Relaxed structures: CuSeO4

In CuSeO4, one O atom in 24 (site 2 of 4) was replaced by H, N or F. All runs used one cell of 36 atoms, in which the atoms and the lattice relaxed.

CuSeO4 (P-1), spin-polarized, relaxed in r2SCAN:
{"group": "P-1", "cell": {"a": 4.819, "b": 5.081, "c": 7.371, "alpha": 70.27, "beta": 85.34, "gamma": 76.93}, "sites": [["Cu", "1a", 0, 0, 0], ["Cu", "1f", 0.5, 0, 0.5], ["O", "2i", 0.1779, 0.2565, 0.7865], ["O", "2i", 0.183, 0.701, 0.9028], ["O", "2i", 0.2408, 0.7495, 0.524], ["O", "2i", 0.2698, 0.2965, 0.2979], ["Se", "2i", 0.0788, 0.6097, 0.7286]]}

CuSeO4 (P-1), spin-polarized, relaxed in PBEsol:
{"group": "P-1", "cell": {"a": 4.828, "b": 5.091, "c": 7.471, "alpha": 70.39, "beta": 85.53, "gamma": 79.38}, "sites": [["Cu", "1a", 0, 0, 0], ["Cu", "1h", 0.5, 0.5, 0.5], ["O", "2i", 0.1632, 0.0558, 0.2089], ["O", "2i", 0.1829, 0.6159, 0.0944], ["O", "2i", 0.2299, 0.2849, 0.471], ["O", "2i", 0.2789, 0.5881, 0.7037], ["Se", "2i", 0.0695, 0.3504, 0.2671]]}

CuSeO4 (P-1), spin-polarized, relaxed in r2SCAN+D4:
{"group": "P-1", "cell": {"a": 4.787, "b": 5.072, "c": 7.21, "alpha": 70.27, "beta": 84.3, "gamma": 75.58}, "sites": [["Cu", "1a", 0, 0, 0], ["Cu", "1f", 0.5, 0, 0.5], ["O", "2i", 0.1871, 0.695, 0.9035], ["O", "2i", 0.1934, 0.2486, 0.7843], ["O", "2i", 0.2462, 0.7493, 0.5159], ["O", "2i", 0.2666, 0.3043, 0.2984], ["Se", "2i", 0.0859, 0.6041, 0.7257]]}

CuSeO4 (P-1), spin-polarized, relaxed in HSE06:
{"group": "P-1", "cell": {"a": 4.877, "b": 5.101, "c": 7.679, "alpha": 71.51, "beta": 85.17, "gamma": 80.06}, "sites": [["Cu", "1a", 0, 0, 0], ["Cu", "1h", 0.5, 0.5, 0.5], ["O", "2i", 0.1465, 0.0716, 0.2047], ["O", "2i", 0.1741, 0.6178, 0.1001], ["O", "2i", 0.2275, 0.2972, 0.4547], ["O", "2i", 0.2711, 0.5778, 0.702], ["Se", "2i", 0.0662, 0.3586, 0.264]]}

CuSeO4 (P-1), spin-polarized, relaxed in PBE0:
{"group": "P-1", "cell": {"a": 4.874, "b": 5.098, "c": 7.674, "alpha": 71.49, "beta": 85.19, "gamma": 79.97}, "sites": [["Cu", "1a", 0, 0, 0], ["Cu", "1h", 0.5, 0.5, 0.5], ["O", "2i", 0.1467, 0.0709, 0.205], ["O", "2i", 0.1743, 0.6174, 0.0998], ["O", "2i", 0.2278, 0.297, 0.4549], ["O", "2i", 0.2714, 0.5771, 0.7023], ["Se", "2i", 0.0663, 0.3584, 0.264]]}

N substituting for O (site 2 of 4) in CuSeO4 (P-1), 1 in 24, spin-polarized, relaxed in r2SCAN:
36
Lattice="-5.8088 -4.8963 -0.0482 4.1235 -2.4908 7.1118 -4.4755 2.4622 6.9458" pbc="T T T"
O -0.925 -0.75 1.47
O -4.109 -2.735 2.042
O -1.704 -2.502 3.257
Cu -3.234 -3.668 3.483
O -4.743 -4.863 3.658
O -1.376 0.242 4.876
O -2.381 -4.582 4.962
Se -5.6 -5.037 5.06
Se -0.824 -5.054 5.201
Se -4.574 0.008 5.153
O 0.326 -1.741 5.539
O -4.494 -1.637 5.473
O -4.924 -4.138 6.268
O -0.127 -4.2 6.427
N -3.827 0.796 6.497
Cu -5.492 -2.437 6.914
Cu -0.677 -2.476 7.036
Cu -4.447 2.44 6.979
O -6.111 -0.765 7.601
O -2.238 -5.71 7.711
O -1.237 -0.774 7.658
O -6.461 -3.193 8.423
O -1.691 -3.225 8.52
Se -5.334 0.07 8.788
Se -1.568 -4.821 8.945
Se -0.565 0.102 8.889
O -3.79 -0.443 9.023
O -4.797 -5.22 9.064
O -2.412 -5.01 10.346
O -1.426 -0.046 10.288
Cu -2.912 -1.26 10.539
Cu 1.86 -1.266 10.574
O -4.419 -2.474 10.761
O 0.319 -2.369 10.785
O -2.044 -2.049 12.043
O -5.238 -4.224 12.546

N substituting for O (site 2 of 4) in CuSeO4 (P-1), 1 in 24, spin-polarized, relaxed in PBEsol:
36
Lattice="-5.7351 -4.8567 -0.0616 4.1371 -2.5291 7.0925 -4.5828 2.6551 7.0349" pbc="T T T"
Cu 0.019 -0.015 0.074
O -0.906 -0.77 1.478
O -4.027 -2.637 2.061
O -1.604 -2.562 3.223
O -6.483 -2.428 3.264
Cu -3.173 -3.64 3.461
O -4.73 -4.744 3.648
O -2.371 -4.6 4.927
O -1.457 0.321 4.908
Se -5.584 -4.897 5.075
Se -0.79 -5.038 5.192
Se -4.669 0.215 5.261
O 0.296 -1.653 5.567
O -4.556 -1.446 5.551
O -4.894 -3.968 6.276
O -0.098 -4.133 6.407
N -3.952 0.982 6.649
Cu -5.526 -2.295 6.946
Cu -0.675 -2.422 7.033
O -2.18 -5.713 7.71
O -6.209 -0.653 7.655
O -1.264 -0.735 7.674
O -6.455 -3.082 8.426
O -1.648 -3.192 8.497
Se -5.366 0.206 8.804
Se -1.495 -4.795 8.938
Se -0.6 0.165 8.914
O -3.808 -0.327 9.044
O -4.736 -5.089 9.092
O -1.477 0.044 10.324
Cu -3.913 -6.039 10.553
Cu -2.978 -1.125 10.583
O -4.48 -2.308 10.827
O 0.247 -2.198 10.861
O -2.14 -1.885 12.112
O -5.281 -4.026 12.654

N substituting for O (site 2 of 4) in CuSeO4 (P-1), 1 in 24, spin-polarized, relaxed in r2SCAN+D4:
36
Lattice="-5.831 -4.9309 -0.0497 4.1051 -2.4649 7.0192 -4.3624 2.3291 6.7638" pbc="T T T"
O -0.974 -0.715 1.454
O -4.112 -2.761 1.987
O -1.732 -2.486 3.247
Cu -3.24 -3.691 3.425
O -4.722 -4.931 3.545
O -3.716 -0.002 3.522
O -1.32 0.175 4.785
Se -5.566 -5.139 4.948
O -2.39 -4.611 4.895
Se -4.48 -0.139 5.001
O -4.38 -1.783 5.332
O 0.388 -1.812 5.419
O -4.883 -4.258 6.165
O -0.124 -4.245 6.34
N -3.741 0.658 6.341
Cu -5.43 -2.546 6.768
Cu -4.344 2.312 6.79
Cu -0.659 -2.515 6.914
O -6.034 -0.865 7.413
O -1.201 -0.804 7.5
O -2.266 -5.704 7.577
O -6.449 -3.268 8.273
O -1.721 -3.229 8.394
Se -5.255 -0.027 8.596
Se -0.523 0.06 8.734
Se -1.59 -4.827 8.814
O -3.707 -0.522 8.829
O -4.774 -5.29 8.89
O -1.368 -0.122 10.135
O -2.421 -5.044 10.218
Cu -2.838 -1.371 10.323
Cu 1.901 -1.312 10.391
O -4.33 -2.613 10.486
O -1.975 -2.204 11.8
Se -5.195 -2.756 11.876
O -5.131 -4.391 12.271
